Na4NF (P-43m)

Na4NF was modelled from Ag4NF (P-43m; itself made from Cu2O by substitution) by replacing Ag by Na.

VASP relaxed the cell in PBEsol, with PBE PAW potentials (N, F, Na_pv), a 520 eV cutoff, Gaussian smearing of 0.1 eV. A copy was also relaxed with the machine-learned potential PET-MAD-S 1.6.

Computing times, on virtual CPUs of a shared server
Method | k-points | One run
PBEsol (VASP) | 8×8×8 | 82 s on 1 CPU
PET-MAD-S 1.6 | n/a | under 1 s on 1 CPU
One run is the wall time to compute the 6-atom cell from scratch, at fixed geometry with those k-points, plus any analysis of its bands, orbitals and charges, which differs between methods.

A machine-learned potential finds that this structure, once disturbed, distorts and gains at least 146 meV per atom. The density of states is a broadened average over interpolated bands, and can be 20% or more from the value at the Fermi level itself. The orbitals' densities at the program's own Fermi level add up to more than the PBEsol density of states. Two such values in three are over 10% too low, and some by half.

Property | Method and value
Formation energy (eV/atom) | PBEsol gives −0.551, PET-MAD-S 1.6 gives −0.654
Volume per atom (Å³) | PBEsol gives 22.34, PET-MAD-S 1.6 gives 21.95
Density of states at E_F (states/eV per atom) | PBEsol gives 0.15

It has no band gap in PBEsol, and the states at the Fermi level are mainly N p.

At 0 K, PET-MAD-S 1.6 finds it unstable, with imaginary vibration at the zone centre (down to 53i cm⁻¹).

The crystal is cubic (P-43m). Its primitive cell in extended XYZ format, in Å:
6
Lattice="5.1178 0 0 0 5.1178 0 0 0 5.1178" pbc="T T T"
N 0 0 0
F 2.559 2.559 2.559
Na 1.289 1.289 3.829
Na 3.829 1.289 1.289
Na 1.289 3.829 1.289
Na 3.829 3.829 3.829